Relaxed structures: Sr3LaTaAl3O12

In Sr3LaTaAl3O12, one Al atom in 6 (site 2 of 2) was replaced by Ga or Sn. All runs used one cell of 40 atoms, in which the atoms and the lattice relaxed.

Sr3LaTaAl3O12 (Amm2), relaxed in r2SCAN+SOC:
{"group": "Amm2", "cell": {"a": 3.887, "b": 10.847, "c": 10.885}, "sites": [["Al", "2b", 0.5, 0, 0.7658], ["Al", "4e", 0.5, 0.2496, 0.0124], ["La", "2a", 0, 0, 0.5267], ["O", "2a", 0, 0, 0.266], ["O", "2a", 0, 0, 0.7593], ["O", "4d", 0, 0.244, 0.514], ["O", "4e", 0.5, 0.1212, 0.6355], ["O", "4e", 0.5, 0.1241, 0.3922], ["O", "4e", 0.5, 0.1258, 0.8877], ["O", "4e", 0.5, 0.1282, 0.1365], ["Sr", "2a", 0, 0, 0.9998], ["Sr", "4d", 0, 0.2396, 0.7641], ["Ta", "2b", 0.5, 0, 0.2599]]}

Sr3LaTaAl3O12 (Amm2), relaxed in HISS:
{"group": "Amm2", "cell": {"a": 3.851, "b": 10.823, "c": 10.857}, "sites": [["Al", "2b", 0.5, 0, 0.7659], ["Al", "4e", 0.5, 0.2493, 0.0123], ["La", "2a", 0, 0, 0.5254], ["O", "2a", 0, 0, 0.2675], ["O", "2a", 0, 0, 0.7592], ["O", "4d", 0, 0.2446, 0.514], ["O", "4e", 0.5, 0.1214, 0.635], ["O", "4e", 0.5, 0.1235, 0.3924], ["O", "4e", 0.5, 0.126, 0.888], ["O", "4e", 0.5, 0.1277, 0.137], ["Sr", "2a", 0, 0, 0.9996], ["Sr", "4d", 0, 0.2396, 0.7639], ["Ta", "2b", 0.5, 0, 0.2598]]}

Sr3LaTaAl3O12 (Amm2), relaxed in HSE06:
{"group": "Amm2", "cell": {"a": 3.871, "b": 10.851, "c": 10.886}, "sites": [["Al", "2b", 0.5, 0, 0.7657], ["Al", "4e", 0.5, 0.2497, 0.0124], ["La", "2a", 0, 0, 0.5263], ["O", "2a", 0, 0, 0.2669], ["O", "2a", 0, 0, 0.7589], ["O", "4d", 0, 0.244, 0.5141], ["O", "4e", 0.5, 0.121, 0.635], ["O", "4e", 0.5, 0.1236, 0.3924], ["O", "4e", 0.5, 0.1259, 0.8878], ["O", "4e", 0.5, 0.128, 0.1369], ["Sr", "2a", 0, 0, 0.9993], ["Sr", "4d", 0, 0.2395, 0.7641], ["Ta", "2b", 0.5, 0, 0.26]]}

Ga substituting for Al (site 2 of 2) in Sr3LaTaAl3O12 (Amm2), 1 in 6, relaxed in r2SCAN:
40
Lattice="7.7852 0 0 3.8926 -5.455 -5.4702 -3.8926 5.441 -5.4563" pbc="T T T"
O 1.946 -1.414 -9.441
O 5.839 -1.383 -9.402
O 1.946 1.379 -9.439
O 5.839 1.39 -9.431
Ta 1.946 -0.025 -8.1
Ta 5.839 0.01 -8.068
Sr 3.899 -2.849 -8.044
Sr 7.779 -2.849 -8.044
O 0.001 -0.01 -8.02
O 3.892 -0.01 -8.02
Sr 0.006 2.831 -8.037
Sr 3.886 2.831 -8.037
O 5.839 -4.085 -6.691
O 9.731 -4.079 -6.698
O 1.946 1.311 -6.661
O -1.946 4.075 -6.687
O 1.946 4.108 -6.719
O 1.946 -1.37 -6.649
O 5.839 -1.352 -6.633
O 5.839 1.351 -6.638
Sr 3.888 -5.447 -5.477
Sr 7.79 -5.447 -5.477
O 3.893 -2.667 -5.314
Al 5.839 -2.734 -5.332
O 7.784 -2.667 -5.314
Al 9.731 -2.736 -5.333
O -0.043 2.644 -5.305
O 3.935 2.644 -5.305
Al -1.946 2.721 -5.324
Ga 1.946 2.729 -5.325
La 0.005 -0.014 -5.165
La 3.888 -0.014 -5.165
O 1.946 -1.335 -3.985
O 5.839 -1.325 -3.99
O 1.946 1.274 -3.954
O 5.839 1.307 -3.978
O 0 -0.003 -2.632
O 3.892 -0.003 -2.632
Al 5.839 0.012 -2.571
Al 1.946 -0.012 -2.549

Ga substituting for Al (site 2 of 2) in Sr3LaTaAl3O12 (Amm2), 1 in 6, relaxed in PBEsol:
40
Lattice="7.7682 0 0 3.8841 -5.4405 -5.4555 -3.8841 5.4267 -5.4417" pbc="T T T"
O 1.942 -1.414 -9.416
O 5.826 -1.382 -9.375
O 1.942 1.379 -9.414
O 5.826 1.39 -9.406
Ta 1.942 -0.025 -8.076
Sr 3.891 -2.844 -8.023
Sr 7.761 -2.844 -8.023
O 0.001 -0.01 -7.994
O 3.883 -0.01 -7.994
Ta 5.826 0.011 -8.043
Sr 0.007 2.827 -8.016
Sr 3.877 2.827 -8.016
O 5.826 -4.074 -6.674
O 9.71 -4.067 -6.682
O -1.942 4.062 -6.669
O 1.942 4.096 -6.702
O 1.942 -1.366 -6.628
O 5.826 -1.346 -6.61
O 1.942 1.304 -6.639
O 5.826 1.348 -6.617
Al 1.942 -2.725 -5.318
O 3.885 -2.651 -5.298
Al 5.826 -2.723 -5.316
O 7.768 -2.651 -5.298
O -0.042 2.627 -5.289
O 3.926 2.627 -5.289
Al -1.942 2.711 -5.309
Ga 1.942 2.719 -5.309
La 0.006 -0.014 -5.151
La 3.878 -0.014 -5.151
O 1.942 -1.327 -3.975
O 5.826 -1.316 -3.981
O 5.826 1.3 -3.972
O 1.942 1.265 -3.947
O 0 -0.003 -2.629
O 3.884 -0.003 -2.629
Al 5.826 0.013 -2.569
Al 1.942 -0.013 -2.544
Sr -0.005 0.009 -0.013
Sr 3.889 0.009 -0.013

Ga substituting for Al (site 2 of 2) in Sr3LaTaAl3O12 (Amm2), 1 in 6, relaxed in HISS:
40
Lattice="7.7162 0 0 3.8581 -5.4379 -5.4509 -3.8581 5.4294 -5.4423" pbc="T T T"
O 1.929 -1.401 -9.403
O 5.787 -1.375 -9.369
O 1.929 1.373 -9.405
O 5.787 1.382 -9.398
Ta 1.929 -0.019 -8.075
Sr 3.863 -2.834 -8.025
Sr 7.711 -2.834 -8.025
O 0.001 -0.006 -7.98
O 3.857 -0.006 -7.98
Ta 5.787 0.012 -8.046
Sr 0.006 2.826 -8.013
Sr 3.853 2.826 -8.013
O 5.787 -4.063 -6.666
O 9.645 -4.058 -6.671
O -1.929 4.069 -6.668
O 1.929 4.098 -6.696
O 1.929 -1.351 -6.624
O 5.787 -1.336 -6.611
O 1.929 1.309 -6.639
O 5.787 1.342 -6.618
O 3.859 -2.664 -5.296
Al 5.787 -2.726 -5.314
O 7.716 -2.664 -5.296
Al 9.645 -2.728 -5.315
O -0.045 2.642 -5.289
O 3.903 2.642 -5.289
Al -1.929 2.72 -5.311
Ga 1.929 2.729 -5.311
La 0.005 -0.004 -5.168
La 3.853 -0.004 -5.168
O 1.929 -1.339 -3.978
O 5.787 -1.329 -3.983
O 1.929 1.272 -3.951
O 5.787 1.304 -3.969
O 0 -0.001 -2.625
O 3.858 -0.001 -2.625
Al 5.787 0.009 -2.56
Al 1.929 -0.008 -2.545
Sr -0.004 0.006 -0.007
Sr 3.862 0.006 -0.007

Ga substituting for Al (site 2 of 2) in Sr3LaTaAl3O12 (Amm2), 1 in 6, relaxed in HSE06:
40
Lattice="7.7573 0 0 3.8787 -5.4549 -5.4682 -3.8787 5.443 -5.4564" pbc="T T T"
O 1.939 -1.41 -9.432
O 5.818 -1.381 -9.395
O 1.939 1.377 -9.433
O 5.818 1.387 -9.425
Ta 1.939 -0.023 -8.098
Ta 5.818 0.011 -8.066
Sr 3.884 -2.847 -8.045
Sr 7.752 -2.847 -8.045
O 0.001 -0.009 -8.01
O 3.878 -0.009 -8.01
Sr 0.006 2.833 -8.036
Sr 3.873 2.833 -8.036
O 5.818 -4.08 -6.688
O 9.697 -4.073 -6.695
O 1.939 1.308 -6.658
O -1.939 4.077 -6.687
O 1.939 4.109 -6.718
O 1.939 -1.361 -6.645
O 5.818 -1.343 -6.629
O 5.818 1.346 -6.637
O 3.879 -2.665 -5.31
Al 5.818 -2.732 -5.33
O 7.757 -2.665 -5.31
Al 9.697 -2.734 -5.331
O -0.045 2.642 -5.302
O 3.924 2.642 -5.302
Al -1.939 2.722 -5.324
Ga 1.939 2.731 -5.324
La 0.005 -0.012 -5.172
La 3.874 -0.012 -5.172
O 1.939 -1.337 -3.989
O 5.818 -1.326 -3.995
O 1.939 1.271 -3.959
O 5.818 1.305 -3.981
O 0 -0.002 -2.637
Al 1.939 -0.01 -2.552
O 3.878 -0.002 -2.637
Al 5.818 0.011 -2.571
Sr -0.004 0.01 -0.01
Sr 3.883 0.01 -0.01

Sn substituting for Al (site 2 of 2) in Sr3LaTaAl3O12 (Amm2), 1 in 6, relaxed in r2SCAN:
40
Lattice="7.7969 0 0 3.8985 -5.5011 -5.5075 -3.8985 5.4869 -5.4934" pbc="T T T"
O 1.949 -1.454 -9.491
O 1.949 1.347 -9.535
O 5.848 1.384 -9.501
O 5.848 -1.399 -9.386
Ta 1.949 -0.055 -8.181
Sr 3.88 -2.886 -8.06
Sr 7.816 -2.886 -8.06
O 3.898 -0.013 -8.078
O 7.797 -0.013 -8.078
Ta 5.848 0.05 -8.085
O 5.848 -4.093 -6.759
O 9.746 -4.094 -6.757
O 1.949 1.324 -6.773
O 1.949 4.194 -6.765
O 1.949 -1.369 -6.693
O 5.848 1.401 -6.707
O -1.949 4.132 -6.721
O 5.848 -1.315 -6.635
Sr 3.92 -5.424 -5.535
Sr 7.776 -5.424 -5.535
Al 5.848 -2.764 -5.369
Al 9.746 -2.762 -5.374
O 3.9 -2.689 -5.351
O 7.795 -2.689 -5.351
Al -1.949 2.749 -5.365
Sn 1.949 2.752 -5.357
O -0.074 2.671 -5.341
O 3.973 2.671 -5.341
La 3.922 -0.091 -5.167
La 7.774 -0.091 -5.167
O 1.949 -1.366 -4.007
O 5.848 -1.365 -3.997
O 1.949 1.237 -3.989
O 5.848 1.284 -4.032
O 0.001 -0.005 -2.656
O 3.897 -0.005 -2.656
Sr 3.88 -2.618 -2.634
Sr 7.816 -2.618 -2.634
Al 1.949 -0.02 -2.555
Al 5.848 0.03 -2.596

Sn substituting for Al (site 2 of 2) in Sr3LaTaAl3O12 (Amm2), 1 in 6, relaxed in PBEsol:
40
Lattice="7.7872 0 0 3.8936 -5.483 -5.4896 -3.8936 5.4745 -5.4812" pbc="T T T"
O 1.947 1.303 -9.565
O 5.84 1.333 -9.523
O 1.947 -1.491 -9.421
O 5.84 -1.469 -9.277
Ta 1.947 -0.046 -8.159
Ta 5.84 0.054 -8.061
Sr 3.872 -2.869 -8.049
Sr 7.808 -2.869 -8.049
O 3.893 -0.017 -8.049
O 7.787 -0.017 -8.049
O 5.84 -4.042 -6.784
O 9.734 -4.033 -6.777
O 1.947 1.407 -6.84
O 5.84 1.444 -6.73
O -1.947 4.155 -6.668
O 1.947 4.249 -6.688
O 1.947 -1.3 -6.618
O 5.84 -1.259 -6.558
Sr 3.919 -5.382 -5.529
Sr 7.762 -5.382 -5.529
Al 5.84 -2.749 -5.352
Al 9.734 -2.746 -5.355
O 3.896 -2.675 -5.334
O 7.785 -2.675 -5.334
Al -1.947 2.742 -5.349
O -0.075 2.651 -5.323
Sn 1.947 2.748 -5.341
O 3.969 2.651 -5.323
La 3.92 -0.103 -5.153
La 7.761 -0.103 -5.153
O 5.84 1.242 -4.063
O 1.947 -1.407 -3.952
O 1.947 1.167 -4.045
O 5.84 -1.396 -3.94
O 0.001 -0.002 -2.652
O 3.893 -0.002 -2.652
Sr 3.876 -2.609 -2.612
Sr 7.805 -2.609 -2.612
Al 1.947 -0.025 -2.555
Al 5.84 0.034 -2.593

Sn substituting for Al (site 2 of 2) in Sr3LaTaAl3O12 (Amm2), 1 in 6, relaxed in r2SCAN+SOC:
40
Lattice="7.797 0 0 3.8985 -5.4992 -5.5052 -3.8985 5.4871 -5.4931" pbc="T T T"
O 1.949 -1.451 -9.489
O 1.949 1.349 -9.531
O 5.848 1.386 -9.497
O 5.848 -1.393 -9.387
Ta 1.949 -0.054 -8.179
Sr 3.88 -2.883 -8.056
Sr 7.816 -2.883 -8.056
O 3.898 -0.011 -8.075
O 7.797 -0.011 -8.075
Ta 5.848 0.052 -8.083
O 5.848 -4.092 -6.756
O 9.746 -4.093 -6.754
O 1.949 1.323 -6.769
O 1.949 4.193 -6.766
O 1.949 -1.367 -6.693
O 5.848 1.4 -6.703
O -1.949 4.13 -6.721
O 5.848 -1.314 -6.636
Sr 3.919 -5.42 -5.531
Sr 7.776 -5.42 -5.531
Al 5.848 -2.762 -5.367
Al 9.746 -2.76 -5.372
Al -1.949 2.749 -5.363
Sn 1.949 2.753 -5.356
O 3.9 -2.686 -5.347
O 7.795 -2.686 -5.347
O -0.074 2.672 -5.34
O 3.972 2.672 -5.34
La 3.921 -0.093 -5.17
La 7.774 -0.093 -5.17
O 1.949 -1.365 -4.006
O 5.848 -1.364 -3.997
O 1.949 1.239 -3.986
O 5.848 1.288 -4.03
O 0.001 -0.005 -2.656
O 3.898 -0.005 -2.656
Sr 3.88 -2.619 -2.634
Sr 7.815 -2.619 -2.634
Al 1.949 -0.02 -2.554
Al 5.848 0.031 -2.597

Sn substituting for Al (site 2 of 2) in Sr3LaTaAl3O12 (Amm2), 1 in 6, relaxed in HISS:
40
Lattice="7.7461 0 0 3.8731 -5.472 -5.4768 -3.8731 5.4697 -5.4746" pbc="T T T"
O 1.937 1.328 -9.51
O 5.81 1.363 -9.472
O 1.937 -1.452 -9.423
O 5.81 -1.411 -9.319
Ta 1.937 -0.042 -8.143
Ta 5.81 0.055 -8.053
Sr 3.848 -2.864 -8.032
Sr 7.771 -2.864 -8.032
O 3.873 -0.008 -8.032
O 7.746 -0.008 -8.032
O 1.937 1.357 -6.769
O 9.683 -4.053 -6.733
O 5.81 -4.049 -6.742
O 5.81 1.41 -6.695
O -1.937 4.137 -6.683
O 1.937 4.2 -6.711
O 1.937 -1.325 -6.641
O 5.81 -1.277 -6.584
Sr 3.9 -5.39 -5.514
Sr 7.719 -5.39 -5.514
O 3.874 -2.675 -5.324
Al 5.81 -2.746 -5.341
O 7.745 -2.675 -5.324
Al 9.683 -2.743 -5.345
Al -1.937 2.747 -5.346
O -0.07 2.659 -5.319
Sn 1.937 2.749 -5.336
O 3.943 2.659 -5.319
La 3.9 -0.078 -5.149
La 7.719 -0.078 -5.149
O 1.937 -1.375 -3.976
O 5.81 -1.376 -3.961
O 1.937 1.217 -4.004
O 5.81 1.261 -4.026
Sr 3.85 -2.603 -2.609
Sr 7.77 -2.603 -2.609
O 0.002 -0.001 -2.645
O 3.871 -0.001 -2.645
Al 5.81 0.027 -2.581
Al 1.937 -0.016 -2.548

Sn substituting for Al (site 2 of 2) in Sr3LaTaAl3O12 (Amm2), 1 in 6, relaxed in HSE06:
40
Lattice="7.7798 0 0 3.8899 -5.4904 -5.4956 -3.8899 5.4898 -5.4951" pbc="T T T"
O 1.945 1.323 -9.56
O 5.835 1.358 -9.518
O 1.945 -1.467 -9.447
O 5.835 -1.434 -9.328
Ta 1.945 -0.04 -8.172
Sr 3.865 -2.87 -8.064
Sr 7.805 -2.87 -8.064
O 3.89 -0.008 -8.065
O 7.78 -0.008 -8.065
Ta 5.835 0.058 -8.079
Sr -0.024 2.876 -8.107
Sr 3.914 2.876 -8.107
O 5.835 -4.053 -6.777
O 9.725 -4.053 -6.768
O 1.945 1.384 -6.819
O 1.945 -1.315 -6.653
O 5.835 1.431 -6.732
O -1.945 4.161 -6.699
O 1.945 4.234 -6.723
O 5.835 -1.268 -6.59
Sr 3.918 -5.402 -5.534
Sr 7.752 -5.402 -5.534
Al 5.835 -2.753 -5.36
Al 9.725 -2.749 -5.364
Al -1.945 2.755 -5.364
Sn 1.945 2.757 -5.354
O 3.891 -2.678 -5.341
O 7.778 -2.678 -5.341
O -0.073 2.666 -5.336
O 3.963 2.666 -5.336
La 3.919 -0.088 -5.159
La 7.751 -0.088 -5.159
O 5.835 1.254 -4.054
O 1.945 -1.39 -3.98
O 5.835 -1.388 -3.963
O 1.945 1.201 -4.032
O 0.002 -0.001 -2.658
O 3.888 -0.001 -2.658
Al 1.945 -0.019 -2.558
Al 5.835 0.03 -2.592
